Hexagonal AgCu5 from first principles

AgCu5 was derived from AgZn5 (P-62m) by replacing Zn by Cu.

We optimised the atoms and lattice with plane-wave r2SCAN, keeping the symmetry. For comparison we relaxed it with the hybrid HSE06.

Computing times, on virtual CPUs of a shared Intel Xeon server
Method | k-points | One run
r2SCAN | 9×9×9 | 86 s on 1 CPU
r2SCAN+SOC | 9×9×9 | 2.3 min on 2 CPUs
HSE06 | 7×7×7 | 1.9 min on 4 CPUs
One run is the wall time to compute the 6-atom cell from scratch, at fixed geometry with those k-points, plus any analysis of its bands, orbitals and charges, which differs between methods.

The plasma energy is the unscreened one, from the bands' slopes on the Fermi surface, which was sampled on a fine grid of its own, and not on the k-mesh. It is not the plasmon's energy, which is shifted by transitions between bands. Among metals that have been measured, Drude fits to optical data mostly come within 10% of such values for simple and noble metals. They are up to about 40% lower for transition metals and their compounds, and lower still for strongly correlated ones. The mean over directions is a root mean square. The resistivity is only the part that phonons cause in a perfect, ordered crystal, by the Boltzmann equation with harmonic phonons and no thermal expansion. In tests, half of 74 compounds measured 1.1 to 2 times r2SCAN's value, or 1.2 to 2.1 times PBEsol's, in part from their defects. A quarter measured more, carbides often several times as much, and a few about a third less than was computed. The mean over directions is the inverse of the mean conductivity, and is near a polycrystal's value. HSE06 tends to make a metal's bands too wide and its moments too large, so a GGA is often nearer to measurement.

The crystal is hexagonal (P-62m). Its primitive cell in POSCAR format:
AgCu5
1.0
4.5221 0 0
-2.2611 3.9163 0
0 0 4.2282
Cu Ag
5 1
Direct
0.3333 0.6667 0
0.6667 0.3333 0
0.3537 0 0.5
0.6463 0.6463 0.5
0 0.3537 0.5
0 0 0

At 0 K, r2SCAN finds no imaginary vibration in a supercell of 162 atoms. In r2SCAN it is unstable against its elements.

Property | Method and value
Formation energy (eV/atom) | r2SCAN gives 0.083, HSE06 gives 0.061
Volume per atom (Å³) | r2SCAN gives 12.48, HSE06 gives 13.05
Resistivity from phonons at 300 K (mean over directions), in μΩ cm | r2SCAN gives 2.90
Drude plasma energy (mean over directions), in eV | r2SCAN gives 8.45

It has no band gap in r2SCAN. It has none in HSE06 either. The machine-learned potential SevenNet-0 has no result, as it relaxes the parent to another structure.